Trigonal Ga5Al3N4P4 from first principles

The starting structure is that of GaP (F-43m), with 3/8 of the Ga replaced by Al and 1/2 of the P replaced by N in one ordered arrangement.

VASP relaxed the cell in r2SCAN, with PBE PAW potentials (N, Al, P, Ga_d), a 520 eV cutoff, Gaussian smearing of 0.1 eV. A copy was also relaxed with PBEsol (VASP) and the machine-learned potential SevenNet-0.

Computing times, on virtual CPUs of a shared Intel Xeon server
Method | k-points | One run
r2SCAN (VASP) | 10×10×10 | 4.8 min on 16 CPUs
PBEsol (VASP) | 10×10×10 | 3.9 min on 8 CPUs
SCAN+rVV10 (VASP) | 10×10×10 | 6.7 min on 12 CPUs
SevenNet-0 | n/a | under 1 s on 1 CPU
One run is the wall time to compute the 16-atom cell from scratch, at fixed geometry with those k-points, plus any analysis of its bands, orbitals and charges, which differs between methods.

The formation energy's elemental references include orthorhombic P.

The crystal is trigonal (R3m). Its primitive cell in extended XYZ format, in Å:
16
Lattice="1.7539 3.0379 0 -1.7539 3.0379 0 0 -2.0252 23.1933" pbc="T T T"
N 0 0 1.96
N 0 2.025 4.482
N 0 0 20.122
N 0 2.025 22.644
Al 0 4.05 4.985
Al 0 0 8.314
Al 0 0 18.243
P 0 4.05 7.332
P 0 0 10.663
P 0 2.025 13.957
P 0 4.05 17.242
Ga 0 0 0.011
Ga 0 2.025 2.519
Ga 0 2.025 11.639
Ga 0 4.05 14.933
Ga 0 2.025 20.702

Property | Method and value
Formation energy (eV/atom) | r2SCAN gives −0.489, PBEsol gives −0.398, SevenNet-0 gives −0.397
Volume per atom (Å³) | r2SCAN gives 15.45, PBEsol gives 15.37, SevenNet-0 gives 15.64
Bulk modulus (GPa) | SevenNet-0 gives 101

It has no band gap in r2SCAN.

At 0 K, SevenNet-0 finds no imaginary vibration in a supercell of 64 atoms.